Relaxed structures: Hf3ZrO8

A uniaxial stress strained Hf3ZrO8 along [100]. Positive strain is tensile. Indices refer to the conventional cell of the ordered crystal (Amm2). On the tetragonal axes of the simpler crystal in which Zr and Hf aren't told apart, [100] is of the type <100>. The atoms and the rest of the lattice relaxed, so that the only stress is the imposed one.

Hf3ZrO8 (Amm2), -1.6% uniaxial strain along [100], relaxed in PBEsol (GPAW):
{"group": "Amm2", "cell": {"a": 3.515, "b": 7.212, "c": 10.311}, "sites": [["Hf", "2b", 0.5, 0, 0.9993], ["Hf", "4d", 0, 0.2497, 0.2509], ["O", "2a", 0, 0, 0.1034], ["O", "2a", 0, 0, 0.3515], ["O", "2a", 0, 0, 0.6033], ["O", "2a", 0, 0, 0.8519], ["O", "4e", 0.5, 0.249, 0.1467], ["O", "4e", 0.5, 0.25, 0.8981], ["Zr", "2b", 0.5, 0, 0.4993]]}

Hf3ZrO8 (Amm2), -0.8% uniaxial strain along [100], relaxed in PBEsol (GPAW):
{"group": "Amm2", "cell": {"a": 3.544, "b": 7.177, "c": 10.302}, "sites": [["Hf", "2b", 0.5, 0, 0.9998], ["Hf", "4d", 0, 0.2497, 0.2504], ["O", "2a", 0, 0, 0.1029], ["O", "2a", 0, 0, 0.3518], ["O", "2a", 0, 0, 0.6029], ["O", "2a", 0, 0, 0.8522], ["O", "4e", 0.5, 0.2488, 0.1472], ["O", "4e", 0.5, 0.25, 0.8978], ["Zr", "2b", 0.5, 0, 0.4995]]}

Hf3ZrO8 (Amm2), +0.8% uniaxial strain along [100], relaxed in PBEsol (GPAW):
{"group": "Amm2", "cell": {"a": 3.601, "b": 7.109, "c": 10.287}, "sites": [["Hf", "2b", 0.5, 0, 0.0008], ["Hf", "4d", 0, 0.2499, 0.2495], ["O", "2a", 0, 0, 0.102], ["O", "2a", 0, 0, 0.3524], ["O", "2a", 0, 0, 0.6021], ["O", "2a", 0, 0, 0.8528], ["O", "4e", 0.5, 0.2485, 0.1482], ["O", "4e", 0.5, 0.25, 0.3973], ["Zr", "2b", 0.5, 0, 0.4999]]}

Hf3ZrO8 (Amm2), +1.6% uniaxial strain along [100], relaxed in PBEsol (GPAW):
{"group": "Amm2", "cell": {"a": 3.63, "b": 7.076, "c": 10.282}, "sites": [["Hf", "2b", 0.5, 0, 0.0013], ["Hf", "4d", 0, 0.25, 0.249], ["O", "2a", 0, 0, 0.1015], ["O", "2a", 0, 0, 0.3526], ["O", "2a", 0, 0, 0.6017], ["O", "2a", 0, 0, 0.8531], ["O", "4e", 0.5, 0.2484, 0.1487], ["O", "4e", 0.5, 0.25, 0.3971], ["Zr", "2b", 0.5, 0, 0.5002]]}

Hf3ZrO8 (Amm2), +1.6% uniaxial strain along [100], other dimensions held, relaxed in PBEsol (GPAW):
{"group": "Amm2", "cell": {"a": 3.63, "b": 7.142, "c": 10.295}, "sites": [["Hf", "2b", 0.5, 0, 0.001], ["Hf", "4d", 0, 0.2499, 0.2494], ["O", "2a", 0, 0, 0.1009], ["O", "2a", 0, 0, 0.3514], ["O", "2a", 0, 0, 0.6011], ["O", "2a", 0, 0, 0.8519], ["O", "4e", 0.5, 0.2484, 0.1493], ["O", "4e", 0.5, 0.25, 0.8983], ["Zr", "2b", 0.5, 0, 0.5]]}
